Relaxed structures from a DFT study of Ce on Li's site in LiNbO3 (R3c)

They can include metastable forms and reference structures, such as a clean host or a free molecule. Learned potentials proposed many of the starting structures, and made any amorphous part.

A periodic cell (CeLi37Nb38O114, atomic moments summing to 0.9 μB), relaxed in r2SCAN:
190
Lattice="7.7065 10.3818 4.6279 12.8441 -1.4831 -4.6279 -5.1376 11.8649 -4.6279" pbc="T T T"
O 8.342 8.945 -7.774
O 6.151 10.548 -7.777
O 8.635 11.64 -7.789
Li 5.148 8.92 -6.972
Li 10.252 8.888 -6.962
Li 7.729 13.321 -6.978
Nb 7.709 10.38 -6.282
Nb 10.281 5.936 -6.215
Nb 2.568 10.37 -6.215
Nb 10.263 14.841 -6.215
O 9.563 7.484 -5.368
O 6.711 9.033 -5.404
O -0.797 10.159 -5.359
O 4.267 10.223 -5.366
O 9.378 10.195 -5.407
O 7.039 11.925 -5.411
O 9.288 13.44 -5.37
O 12.141 3.128 -5.331
O 9.288 4.569 -5.323
O 6.813 5.762 -5.332
O 11.948 5.794 -5.332
O 4.449 7.47 -5.33
O 1.613 8.994 -5.334
O 11.863 9.015 -5.335
O 1.885 11.914 -5.331
O 12.151 11.914 -5.342
O 4.152 13.468 -5.332
O 6.803 14.67 -5.319
O 11.948 14.656 -5.333
O 9.548 16.348 -5.335
O 11.756 17.849 -5.349
Li 10.288 2.99 -4.624
Li 2.573 7.402 -4.588
Li 7.69 7.431 -4.612
Li 12.858 7.407 -4.596
Li 0.028 11.841 -4.616
Li 10.269 11.847 -4.615
Li 5.162 11.871 -4.613
Li 7.702 16.326 -4.592
Li 12.815 16.319 -4.619
Nb 10.188 0.089 -3.909
Nb 12.816 4.426 -3.916
Nb 7.723 4.456 -3.911
Nb 0.004 8.91 -3.904
Nb 5.136 8.916 -3.92
Nb 10.261 8.887 -3.925
Nb 2.575 13.329 -3.913
Nb 7.722 13.341 -3.925
Nb -2.439 13.378 -3.91
Nb 12.834 13.361 -3.914
Nb 15.381 17.673 -3.908
Nb 10.308 17.787 -3.916
O 13.719 8.725 -3.051
O 8.588 17.593 -3.052
O 8.542 -0.143 -3.011
O 5.818 1.543 -3.042
O 10.947 1.568 -2.986
O 3.548 3.07 -3.016
O 8.68 3.091 -3.011
O 13.843 3.079 -3.034
O 6.024 4.287 -3.047
O 11.152 4.29 -2.995
O 3.26 6.009 -3.046
O 8.393 5.993 -3.017
O 13.511 6.009 -3.041
O 1.006 7.531 -3.042
O 11.236 7.54 -3.035
O 6.142 7.558 -3.046
O -1.677 8.716 -3.031
O 3.477 8.743 -3.038
O 8.585 8.733 -3.03
O 0.698 10.434 -3.016
O 5.842 10.445 -3.032
O 10.931 10.437 -3.041
O 16.114 10.423 -3.021
O -1.55 11.967 -3.007
O 3.553 11.969 -3.02
O 8.694 11.971 -3.031
O 13.823 11.97 -3.047
O 6.048 13.141 -3.04
O 0.902 13.168 -3.023
O 11.163 13.179 -3.033
O 16.306 13.156 -3.044
O -1.824 14.913 -3.016
O 3.277 14.878 -3.043
O 8.397 14.866 -3.034
O 13.531 14.874 -3.015
O 1.005 16.431 -3.044
O 6.122 16.422 -3.042
O 11.259 16.417 -3.003
O 16.402 16.358 -3.01
O 3.457 17.635 -3.015
O 13.717 17.596 -2.99
O 10.961 19.339 -3.029
Li 7.685 1.497 -2.27
Li 10.274 5.941 -2.295
Li 15.349 5.89 -2.303
Li -0.006 5.995 -2.289
Li 5.135 5.962 -2.308
Li 2.573 10.368 -2.295
Li 7.705 10.386 -2.317
Li 12.818 10.362 -2.303
Li 0.03 14.838 -2.276
Li 5.17 14.807 -2.295
Li 10.271 14.825 -2.295
Li 15.413 14.798 -2.269
Li 7.777 19.24 -2.312
Nb 0.081 3.128 -1.701
Nb 17.803 7.412 -1.704
Nb 5.246 20.619 -1.691
Nb 5.177 3.002 -1.62
Nb 10.283 2.966 -1.589
Nb 2.565 7.403 -1.606
Nb 7.707 7.415 -1.597
Nb 12.852 7.392 -1.61
Nb -0.004 11.864 -1.586
Nb 5.131 11.867 -1.598
Nb 10.291 11.866 -1.609
Nb 15.364 11.873 -1.622
Nb 2.587 16.26 -1.616
Nb 7.733 16.328 -1.605
Nb 12.845 16.321 -1.58
O 2.213 0.073 -0.765
O 4.229 1.648 -0.677
O 1.655 2.774 -0.683
O 6.837 2.795 -0.729
O 4.439 4.514 -0.737
O 9.556 4.526 -0.712
O 6.706 6.046 -0.733
O 11.829 6.05 -0.732
O 1.585 6.064 -0.704
O 4.249 7.222 -0.743
O 14.504 7.24 -0.707
O 9.37 7.268 -0.698
O 7.005 8.942 -0.666
O 17.303 8.926 -0.658
O 1.892 8.969 -0.747
O 12.178 8.961 -0.749
O 4.167 10.492 -0.7
O 9.303 10.52 -0.657
O 14.424 10.479 -0.737
O 19.373 10.766 -0.729
O 1.699 11.704 -0.717
O 11.975 11.685 -0.735
O 17.004 11.729 -0.673
O 4.452 13.42 -0.738
O 9.583 13.392 -0.703
O 14.714 13.418 -0.729
O 1.57 14.921 -0.734
O 11.864 14.924 -0.71
O 6.709 14.963 -0.745
O 4.266 16.143 -0.734
O 9.402 16.131 -0.737
O 1.89 17.748 -0.666
O 7.029 17.846 -0.716
O 4.161 19.424 -0.666
O 1.513 20.271 -0.729
O 6.781 11.697 -0.636
Li 7.683 4.449 0.014
Li 2.562 4.468 0.037
Li 5.108 8.844 -0.035
Li 10.344 8.902 -0.042
Li 15.391 8.879 0.045
Li 12.856 13.331 0.015
Li 2.581 13.36 0.014
Li 7.683 13.399 -0.043
Li 5.165 17.785 0.044
Nb 5.122 5.909 0.701
Nb 10.251 5.867 0.684
Nb 2.531 10.418 0.677
Nb 7.724 10.378 0.656
Nb 12.872 10.372 0.694
Nb 10.328 14.823 0.682
Nb 5.136 14.853 0.698
O 5.778 7.469 1.545
O 11.19 10.16 1.536
O 6.156 13.502 1.546
O 3.447 5.745 1.593
O 11.004 7.447 1.554
O 3.506 8.978 1.552
O 13.85 9.006 1.595
O 8.596 14.721 1.557
O 5.825 16.383 1.598
O 8.669 9.065 1.798
O 6.109 10.189 1.823
O 8.346 11.848 1.784
Li 7.629 7.39 2.316
Li 10.334 11.806 2.303
Li 5.163 11.928 2.307
Ce 7.7 10.367 4.036

A periodic cell (CeLi37Nb38O114, charge +2, atomic moments summing to 0.9 μB), relaxed in r2SCAN:
190
Lattice="7.7065 10.3818 4.6279 12.8441 -1.4831 -4.6279 -5.1376 11.8649 -4.6279" pbc="T T T"
O 8.318 8.941 -7.798
O 6.153 10.57 -7.798
O 8.645 11.632 -7.798
Li 5.143 8.927 -6.983
Li 10.247 8.889 -6.982
Li 7.728 13.327 -6.983
Nb 7.705 10.381 -6.284
Nb 10.294 5.939 -6.217
Nb 2.565 10.36 -6.217
Nb 10.258 14.843 -6.217
O 12.143 3.127 -5.372
O 6.808 5.764 -5.356
O 9.574 7.485 -5.382
O 6.703 9.03 -5.419
O -0.794 10.166 -5.373
O 4.264 10.212 -5.383
O 9.377 10.19 -5.42
O 7.037 11.926 -5.42
O 12.153 11.913 -5.356
O 9.279 13.447 -5.382
O 4.155 13.467 -5.356
O 11.768 17.85 -5.373
O 9.284 4.58 -5.342
O 11.959 5.792 -5.343
O 4.445 7.459 -5.344
O 1.605 8.992 -5.343
O 11.866 9.019 -5.344
O 1.893 11.915 -5.343
O 11.94 14.649 -5.343
O 6.805 14.667 -5.344
O 9.553 16.359 -5.343
Li 10.275 3.007 -4.623
Li 2.572 7.403 -4.607
Li 7.695 7.434 -4.626
Li 12.852 7.425 -4.607
Li 0.035 11.844 -4.622
Li 10.263 11.847 -4.626
Li 5.158 11.864 -4.626
Li 7.692 16.317 -4.607
Li 12.806 16.293 -4.623
Nb 10.172 0.102 -3.922
Nb 7.723 4.464 -3.918
Nb 12.842 4.463 -3.901
Nb 0.013 8.89 -3.9
Nb 5.139 8.911 -3.928
Nb 10.261 8.894 -3.928
Nb 2.573 13.323 -3.919
Nb 7.715 13.338 -3.928
Nb -2.429 13.385 -3.922
Nb 12.819 13.354 -3.919
Nb 15.373 17.653 -3.921
Nb 10.26 17.788 -3.9
O 5.816 1.55 -3.051
O 13.838 3.085 -3.05
O 6.023 4.293 -3.057
O 3.258 5.984 -3.053
O 13.529 6.014 -3.051
O 1.012 7.521 -3.051
O 6.144 7.556 -3.057
O 13.736 8.729 -3.053
O 10.932 10.442 -3.057
O 13.819 11.969 -3.057
O 6.038 13.146 -3.058
O 16.297 13.16 -3.051
O 3.274 14.881 -3.057
O 1.002 16.432 -3.052
O 6.12 16.43 -3.054
O 8.574 17.608 -3.051
O 8.544 -0.148 -3.032
O 10.955 1.577 -3.028
O 3.548 3.076 -3.032
O 8.689 3.099 -3.035
O 11.168 4.287 -3.028
O 8.394 6.002 -3.036
O 11.257 7.546 -3.049
O -1.68 8.719 -3.049
O 3.473 8.724 -3.048
O 8.588 8.733 -3.047
O 0.696 10.429 -3.027
O 5.836 10.441 -3.047
O 16.111 10.433 -3.032
O -1.544 11.97 -3.027
O 3.568 11.974 -3.035
O 8.691 11.971 -3.047
O 0.906 13.17 -3.036
O 11.152 13.168 -3.036
O -1.833 14.92 -3.031
O 8.385 14.874 -3.048
O 13.519 14.874 -3.034
O 11.25 16.428 -3.027
O 16.405 16.371 -3.031
O 3.458 17.634 -3.033
O 13.705 17.596 -3.027
O 10.958 19.34 -3.05
Li 7.686 1.501 -2.282
Li 10.277 5.949 -2.315
Li 15.345 5.894 -2.313
Li 0 6.007 -2.312
Li 5.144 5.964 -2.313
Li 2.582 10.371 -2.314
Li 7.705 10.381 -2.32
Li 12.812 10.372 -2.313
Li 0.025 14.838 -2.282
Li 5.161 14.808 -2.313
Li 10.258 14.824 -2.314
Li 15.406 14.803 -2.282
Li 7.771 19.242 -2.313
Nb 0.044 3.157 -1.694
Nb 17.789 7.357 -1.695
Nb 5.283 20.627 -1.695
Nb 5.185 3.007 -1.629
Nb 10.282 2.961 -1.598
Nb 2.565 7.422 -1.601
Nb 7.707 7.418 -1.602
Nb 12.838 7.408 -1.601
Nb -0.009 11.86 -1.597
Nb 5.14 11.861 -1.602
Nb 10.27 11.863 -1.602
Nb 15.352 11.884 -1.629
Nb 2.58 16.25 -1.629
Nb 7.713 16.312 -1.601
Nb 12.843 16.322 -1.597
O 2.204 0.07 -0.787
O 4.248 7.222 -0.755
O 12.171 8.967 -0.755
O 19.388 10.77 -0.787
O 6.698 14.955 -0.755
O 1.526 20.3 -0.786
O 4.215 1.655 -0.695
O 1.622 2.766 -0.702
O 6.839 2.794 -0.74
O 4.444 4.52 -0.744
O 9.568 4.526 -0.731
O 1.577 6.058 -0.727
O 6.716 6.055 -0.739
O 11.839 6.05 -0.744
O 14.513 7.236 -0.727
O 9.376 7.265 -0.715
O 17.342 8.92 -0.703
O 1.888 8.967 -0.743
O 7.015 8.957 -0.691
O 4.171 10.493 -0.715
O 9.284 10.495 -0.691
O 14.412 10.487 -0.744
O 1.704 11.696 -0.731
O 6.818 11.694 -0.69
O 11.947 11.689 -0.739
O 17.01 11.723 -0.695
O 4.454 13.401 -0.739
O 9.569 13.386 -0.715
O 14.71 13.424 -0.739
O 1.567 14.925 -0.74
O 11.844 14.922 -0.73
O 4.261 16.137 -0.743
O 9.389 16.127 -0.743
O 1.893 17.766 -0.694
O 7.026 17.85 -0.727
O 4.152 19.459 -0.702
Li 2.557 4.472 0.019
Li 7.689 4.45 0.005
Li 5.115 8.849 -0.044
Li 10.327 8.905 -0.044
Li 15.398 8.878 0.019
Li 12.851 13.333 0.005
Li 2.577 13.362 0.005
Li 7.673 13.392 -0.044
Li 5.161 17.795 0.019
Nb 5.116 5.908 0.694
Nb 10.243 5.87 0.673
Nb 2.53 10.439 0.674
Nb 7.705 10.381 0.683
Nb 12.873 10.376 0.693
Nb 10.341 14.833 0.675
Nb 5.126 14.858 0.694
O 5.778 7.483 1.526
O 10.999 7.454 1.546
O 3.524 8.992 1.545
O 11.179 10.161 1.526
O 6.16 13.499 1.527
O 8.592 14.696 1.546
O 3.448 5.752 1.589
O 13.844 9.01 1.588
O 5.825 16.382 1.589
O 8.658 9.079 1.742
O 6.1 10.208 1.74
O 8.358 11.857 1.74
Li 7.637 7.39 2.296
Li 10.331 11.816 2.296
Li 5.151 11.934 2.295
Ce 7.706 10.382 4.086

A periodic cell (CeLi37Nb38O114, charge +4, atomic moments summing to 0.8 μB), relaxed in r2SCAN:
190
Lattice="7.7065 10.3818 4.6279 12.8441 -1.4831 -4.6279 -5.1376 11.8649 -4.6279" pbc="T T T"
O 8.307 8.952 -7.829
O 6.168 10.577 -7.831
O 8.641 11.618 -7.832
Li 5.144 8.928 -7.003
Li 10.247 8.888 -6.998
Li 7.731 13.33 -6.998
Nb 7.705 10.382 -6.276
Nb 10.299 5.94 -6.22
Nb 2.555 10.354 -6.226
Nb 10.256 14.849 -6.219
O 12.139 3.103 -5.372
O 6.81 5.756 -5.368
O 9.573 7.49 -5.393
O 6.701 9.028 -5.433
O 11.864 9.02 -5.354
O -0.816 10.181 -5.373
O 4.267 10.209 -5.397
O 9.38 10.194 -5.433
O 7.032 11.927 -5.432
O 12.16 11.917 -5.363
O 9.276 13.446 -5.392
O 4.146 13.476 -5.367
O 6.806 14.663 -5.355
O 11.791 17.863 -5.371
O 9.282 4.586 -5.347
O 11.962 5.784 -5.347
O 4.449 7.457 -5.349
O 1.593 8.995 -5.347
O 1.899 11.912 -5.345
O 11.939 14.648 -5.348
O 9.56 16.367 -5.344
Li 10.269 3.015 -4.638
Li 2.564 7.404 -4.614
Li 7.694 7.434 -4.643
Li 12.853 7.422 -4.617
Li 0.042 11.846 -4.636
Li 10.267 11.849 -4.639
Li 5.15 11.873 -4.646
Li 7.696 16.318 -4.615
Li 12.805 16.287 -4.64
Nb 10.145 0.124 -3.942
Nb 7.72 4.457 -3.93
Nb 12.843 4.463 -3.905
Nb 0.007 8.893 -3.902
Nb 5.122 8.916 -3.947
Nb 10.265 8.889 -3.943
Nb 2.567 13.327 -3.926
Nb 7.719 13.341 -3.94
Nb -2.399 13.398 -3.94
Nb 12.816 13.356 -3.929
Nb 15.369 17.624 -3.94
Nb 10.26 17.792 -3.906
O 5.81 1.547 -3.055
O 13.844 3.085 -3.057
O 6.017 4.285 -3.061
O 3.256 5.986 -3.058
O 13.524 6.011 -3.054
O 1.009 7.528 -3.053
O 11.259 7.548 -3.055
O 6.143 7.565 -3.069
O -1.686 8.716 -3.056
O 3.468 8.725 -3.057
O 8.585 8.728 -3.062
O 13.735 8.729 -3.059
O 5.835 10.446 -3.063
O 10.925 10.443 -3.068
O 8.695 11.972 -3.058
O 13.829 11.975 -3.058
O 6.037 13.14 -3.07
O 16.306 13.159 -3.055
O 3.267 14.892 -3.059
O 8.379 14.875 -3.053
O 1.001 16.441 -3.056
O 6.123 16.433 -3.058
O 8.58 17.608 -3.052
O 10.956 19.348 -3.058
O 8.545 -0.146 -3.032
O 10.956 1.575 -3.042
O 3.543 3.079 -3.04
O 8.692 3.094 -3.049
O 11.166 4.284 -3.038
O 8.387 5.999 -3.044
O 0.692 10.434 -3.036
O 16.11 10.429 -3.04
O -1.547 11.971 -3.041
O 3.566 11.982 -3.044
O 0.898 13.172 -3.048
O 11.157 13.169 -3.042
O -1.835 14.919 -3.03
O 13.521 14.882 -3.048
O 11.254 16.432 -3.032
O 16.405 16.374 -3.032
O 3.458 17.64 -3.042
O 13.706 17.599 -3.041
Li 7.677 1.503 -2.283
Li 10.28 5.947 -2.334
Li 15.34 5.89 -2.323
Li 0 6.015 -2.322
Li 5.141 5.967 -2.315
Li 2.576 10.372 -2.33
Li 7.709 10.382 -2.336
Li 12.809 10.373 -2.319
Li 0.03 14.847 -2.284
Li 5.162 14.808 -2.321
Li 10.256 14.827 -2.327
Li 15.411 14.794 -2.287
Li 7.774 19.239 -2.322
Nb 0.06 3.171 -1.718
Nb 17.769 7.367 -1.721
Nb 5.282 20.604 -1.721
Nb 5.177 3.015 -1.644
Nb 10.285 2.961 -1.61
Nb 2.562 7.419 -1.605
Nb 7.705 7.417 -1.612
Nb 12.84 7.41 -1.61
Nb -0.012 11.861 -1.609
Nb 5.137 11.866 -1.612
Nb 10.269 11.861 -1.61
Nb 15.35 11.875 -1.645
Nb 2.587 16.25 -1.645
Nb 7.711 16.316 -1.605
Nb 12.849 16.314 -1.614
O 2.109 0.056 -0.787
O 11.837 6.053 -0.751
O 4.246 7.222 -0.755
O 12.173 8.965 -0.752
O 19.447 10.695 -0.789
O 6.698 14.957 -0.754
O 1.559 20.388 -0.788
O 4.185 1.631 -0.725
O 1.621 2.761 -0.715
O 6.822 2.788 -0.743
O 4.44 4.511 -0.74
O 9.566 4.524 -0.739
O 1.568 6.055 -0.737
O 6.708 6.059 -0.748
O 14.519 7.231 -0.737
O 9.381 7.262 -0.731
O 17.349 8.925 -0.716
O 1.888 8.966 -0.749
O 7.017 8.953 -0.703
O 4.168 10.494 -0.729
O 9.281 10.494 -0.708
O 14.422 10.491 -0.74
O 1.703 11.702 -0.739
O 6.818 11.689 -0.71
O 11.947 11.678 -0.746
O 17.044 11.71 -0.725
O 4.459 13.406 -0.744
O 9.574 13.388 -0.723
O 14.723 13.415 -0.743
O 1.57 14.943 -0.742
O 11.85 14.922 -0.737
O 4.254 16.144 -0.741
O 9.389 16.127 -0.749
O 1.889 17.805 -0.725
O 7.028 17.858 -0.735
O 4.146 19.462 -0.715
Li 5.12 8.855 -0.068
Li 10.321 8.906 -0.072
Li 7.678 13.384 -0.071
Li 2.553 4.481 0.017
Li 7.677 4.45 -0.01
Li 15.393 8.873 0.014
Li 12.855 13.323 -0.01
Li 2.58 13.373 -0.008
Li 5.171 17.794 0.017
Nb 5.116 5.916 0.693
Nb 10.238 5.855 0.657
Nb 2.52 10.449 0.655
Nb 7.706 10.381 0.685
Nb 12.864 10.376 0.691
Nb 10.353 14.838 0.656
Nb 5.133 14.859 0.692
O 5.783 7.485 1.539
O 10.996 7.452 1.539
O 3.521 8.996 1.54
O 11.172 10.168 1.538
O 6.158 13.492 1.536
O 8.595 14.696 1.54
O 3.448 5.751 1.586
O 13.843 9.012 1.586
O 5.824 16.384 1.587
O 8.658 9.073 1.713
O 6.095 10.209 1.713
O 8.361 11.858 1.716
Li 7.642 7.399 2.282
Li 10.318 11.819 2.28
Li 5.154 11.925 2.278
Ce 7.705 10.374 4.214

A periodic cell (CeLi15Nb16O48, charge +4, net moment 1 μB), relaxed in HSE06:
80
Lattice="-5.1376 -8.8986 0 -10.2753 0 0 -5.1376 -2.9662 -9.2559" pbc="T T T"
Li -12.815 -7.371 -9.24
Li -7.821 -7.395 -9.192
Li -10.251 -3.021 -9.201
Nb -17.841 -10.318 -8.532
Nb -12.932 -10.269 -8.533
Nb -15.448 -6.027 -8.47
Nb -10.281 -5.92 -8.476
O -9.318 -10.655 -7.822
O -14.823 -4.373 -7.779
O -6.645 -2.743 -7.822
O -14.506 -10.582 -7.626
O -17.304 -8.808 -7.621
O -12.218 -8.84 -7.625
O -14.43 -7.304 -7.62
O -9.261 -7.234 -7.623
O -11.931 -6.154 -7.63
O -6.773 -6.133 -7.582
O -9.645 -4.395 -7.624
O -11.812 -2.765 -7.639
Li -10.254 -8.907 -7.091
Li -12.828 -4.426 -7.027
Li -7.715 -4.409 -7.022
Li -15.411 -8.91 -6.853
Nb -5.128 -2.981 -6.271
Nb -12.851 -7.398 -6.192
Nb -7.712 -7.422 -6.171
Nb -10.269 -2.946 -6.198
O -10.901 -10.313 -5.411
O -8.683 -8.767 -5.353
O -6.164 -4.236 -5.401
O -13.793 -3.193 -5.409
O -16.036 -10.34 -5.287
O -13.837 -8.721 -5.289
O -16.362 -7.618 -5.255
O -11.198 -7.614 -5.309
O -13.518 -5.893 -5.342
O -8.364 -5.879 -5.3
O -11.297 -4.284 -5.346
O -8.64 -3.155 -5.326
Li -10.289 -5.91 -4.79
Li -12.832 -10.392 -4.713
Li -5.167 -5.874 -4.691
Li -12.838 -1.532 -4.726
Nb -10.336 -8.951 -4.039
Nb -12.782 -4.465 -3.967
Nb -7.744 -4.484 -3.956
Nb -15.388 -8.878 -3.898
O -11.868 -9.14 -3.062
O -6.696 -5.711 -3.065
O -4.219 -4.651 -3.067
O -12.247 -2.935 -3.081
O -7.051 -2.911 -3.057
O -4.138 -1.335 -3.055
O -9.574 -7.414 -3.045
O -11.825 -5.768 -3.045
O -9.36 -4.624 -2.984
O -14.804 -7.428 -2.862
O -9.284 -1.241 -2.874
O -6.664 -9.136 -2.842
Li -7.58 -7.426 -2.356
Li -5.143 -2.973 -2.407
Li -10.291 -2.886 -2.441
Li -12.844 -7.456 -2.328
Nb -10.171 -6.11 -1.812
Nb -5.07 -5.723 -1.673
Nb -7.583 -1.64 -1.657
Nb -2.76 -1.543 -1.681
O -13.309 -8.833 -0.758
O -6.233 -7.104 -0.763
O -11.249 -1.95 -0.76
O -8.262 -8.918 -0.699
O -11.261 -7.172 -0.723
O -13.838 -6.145 -0.682
O -8.667 -6.134 -0.702
O -5.81 -4.346 -0.707
O -3.612 -2.852 -0.706
O -8.705 -2.741 -0.678
O -6.012 -1.688 -0.695
O -11.012 -4.5 -0.632
Ce -15.425 -8.901 -0.457

A periodic cell (CeLi15Nb16O48, charge +3), relaxed in HSE06:
80
Lattice="-5.1376 -8.8986 0 -10.2753 0 0 -5.1376 -2.9662 -9.2559" pbc="T T T"
Li -12.809 -7.375 -9.234
Li -7.753 -7.402 -9.241
Li -10.258 -3.01 -9.241
Nb -17.82 -10.344 -8.534
Nb -12.943 -10.264 -8.53
Nb -15.46 -6.082 -8.53
Nb -10.272 -5.93 -8.473
O -9.308 -10.672 -7.818
O -14.849 -4.401 -7.812
O -6.658 -2.735 -7.812
O -14.512 -10.573 -7.614
O -17.3 -8.84 -7.609
O -12.22 -8.839 -7.619
O -14.419 -7.289 -7.61
O -9.266 -7.253 -7.626
O -11.924 -6.153 -7.63
O -6.788 -6.167 -7.623
O -9.633 -4.403 -7.624
O -11.813 -2.793 -7.622
Li -10.256 -8.931 -7.037
Li -12.873 -4.445 -7.038
Li -7.687 -4.421 -7.037
Li -15.404 -8.901 -6.842
Nb -5.134 -2.966 -6.259
Nb -12.849 -7.403 -6.184
Nb -7.708 -7.423 -6.184
Nb -10.265 -2.962 -6.185
O -10.876 -10.325 -5.425
O -6.163 -4.259 -5.417
O -13.779 -3.211 -5.415
O -16.043 -10.355 -5.283
O -8.69 -8.754 -5.339
O -13.84 -8.72 -5.286
O -16.359 -7.624 -5.273
O -11.199 -7.609 -5.309
O -13.514 -5.896 -5.334
O -8.358 -5.888 -5.317
O -11.27 -4.299 -5.32
O -8.626 -3.149 -5.331
Li -12.781 -10.374 -4.715
Li -10.272 -5.931 -4.679
Li -5.168 -5.88 -4.704
Li -12.863 -1.533 -4.702
Nb -10.29 -8.852 -3.963
Nb -12.787 -4.453 -3.964
Nb -7.733 -4.488 -3.964
Nb -15.407 -8.895 -3.886
O -11.885 -9.156 -3.078
O -6.68 -5.718 -3.071
O -4.219 -4.652 -3.062
O -12.255 -2.927 -3.073
O -7.041 -2.92 -3.063
O -4.142 -1.335 -3.061
O -9.632 -7.383 -3.02
O -11.85 -5.761 -3.019
O -9.337 -4.656 -3.021
O -6.707 -9.105 -2.876
O -14.799 -7.444 -2.863
O -9.317 -1.261 -2.866
Li -5.13 -2.967 -2.399
Li -12.819 -7.472 -2.341
Li -7.663 -7.38 -2.342
Li -10.329 -2.951 -2.335
Nb -5.07 -5.741 -1.669
Nb -7.575 -1.635 -1.674
Nb -2.763 -1.517 -1.668
Nb -10.269 -5.929 -1.645
O -13.292 -8.846 -0.762
O -6.236 -7.102 -0.757
O -8.311 -8.893 -0.694
O -11.253 -7.23 -0.704
O -13.828 -6.155 -0.681
O -8.661 -6.127 -0.695
O -10.908 -4.432 -0.705
O -5.802 -4.356 -0.706
O -3.61 -2.848 -0.711
O -8.695 -2.74 -0.69
O -11.292 -1.851 -0.749
O -6.01 -1.704 -0.701
Ce -15.4 -8.9 -0.415

A periodic cell (CeLi15Nb16O48, charge +2, net moment 1 μB), relaxed in HSE06:
80
Lattice="-5.1376 -8.8986 0 -10.2753 0 0 -5.1376 -2.9662 -9.2559" pbc="T T T"
Li -12.819 -7.379 -9.241
Li -7.744 -7.412 -9.246
Li -10.253 -2.999 -9.244
Nb -17.845 -10.354 -8.528
Nb -12.926 -10.277 -8.525
Nb -15.455 -6.055 -8.528
Nb -10.272 -5.931 -8.476
O -9.289 -10.652 -7.776
O -14.845 -4.429 -7.769
O -6.685 -2.725 -7.771
O -14.517 -10.568 -7.618
O -17.296 -8.841 -7.614
O -12.22 -8.835 -7.611
O -14.421 -7.293 -7.613
O -9.271 -7.257 -7.622
O -6.789 -6.171 -7.615
O -11.924 -6.147 -7.628
O -9.628 -4.403 -7.622
O -11.811 -2.795 -7.614
Li -10.255 -8.939 -7.029
Li -12.877 -4.442 -7.03
Li -7.68 -4.419 -7.03
Li -15.407 -8.902 -6.871
Nb -5.136 -2.967 -6.286
Nb -12.846 -7.409 -6.19
Nb -7.704 -7.416 -6.19
Nb -10.27 -2.962 -6.192
O -10.866 -10.325 -5.426
O -6.17 -4.25 -5.419
O -13.784 -3.22 -5.417
O -16.046 -10.353 -5.28
O -8.681 -8.756 -5.34
O -13.836 -8.723 -5.28
O -16.356 -7.621 -5.269
O -11.2 -7.608 -5.313
O -13.519 -5.902 -5.337
O -8.357 -5.889 -5.322
O -11.27 -4.295 -5.323
O -8.628 -3.14 -5.333
Li -12.764 -10.374 -4.712
Li -10.273 -5.929 -4.667
Li -5.177 -5.865 -4.703
Li -12.872 -1.549 -4.704
Nb -10.272 -8.864 -3.963
Nb -12.808 -4.463 -3.963
Nb -7.732 -4.464 -3.962
Nb -15.407 -8.897 -3.894
O -11.879 -9.163 -3.099
O -6.678 -5.71 -3.092
O -4.226 -4.649 -3.066
O -12.265 -2.927 -3.095
O -7.038 -2.915 -3.064
O -4.139 -1.34 -3.061
O -9.624 -7.386 -3.026
O -11.856 -5.767 -3.027
O -9.339 -4.647 -3.03
O -6.702 -9.107 -2.867
O -14.803 -7.443 -2.857
O -9.314 -1.259 -2.864
Li -5.133 -2.97 -2.394
Li -12.804 -7.473 -2.341
Li -7.669 -7.366 -2.342
Li -10.337 -2.966 -2.336
Nb -10.271 -5.93 -1.633
Nb -5.098 -5.748 -1.65
Nb -7.569 -1.603 -1.649
Nb -2.74 -1.539 -1.646
O -13.176 -8.837 -0.775
O -6.303 -7 -0.771
O -11.344 -1.96 -0.763
O -8.303 -8.9 -0.687
O -11.232 -7.222 -0.692
O -13.837 -6.154 -0.675
O -8.678 -6.112 -0.682
O -10.913 -4.455 -0.692
O -5.807 -4.33 -0.709
O -3.624 -2.866 -0.709
O -8.689 -2.736 -0.683
O -5.986 -1.708 -0.701
Ce -15.405 -8.91 -0.523
